Relaxed structures: AuCu2Sn3

Films of AuCu2Sn3 were cut with (100) or (110) faces. Each has the bulk's composition, and bare surfaces. Indices refer to the conventional cell of the ordered crystal (C2/m). On the hexagonal axes of the simpler crystal in which Cu and Au aren't told apart, (100) is of the type {10-10} and (110) is of the type {21-30}. The in-plane lattice was held at the bulk's, and all atoms relaxed.

The (100) surface of AuCu2Sn3 (C2/m), 10.9 Å film, relaxed in PBEsol:
12
Lattice="5.1768 0.0002 0 0.0001 4.1922 0 0 0 22.6786" pbc="T T F"
Sn 1.365 0.007 6.682
Cu 2.508 2.102 7.839
Au 5.1 2.102 7.81
Sn 3.691 0.006 8.933
Sn 1.261 2.096 10.285
Cu 2.558 0 11.339
Cu 5.147 0 11.339
Sn 3.855 2.096 12.393
Sn 1.426 4.186 13.745
Cu 2.609 2.09 14.84
Au 0.017 2.09 14.869
Sn 3.752 4.186 15.996
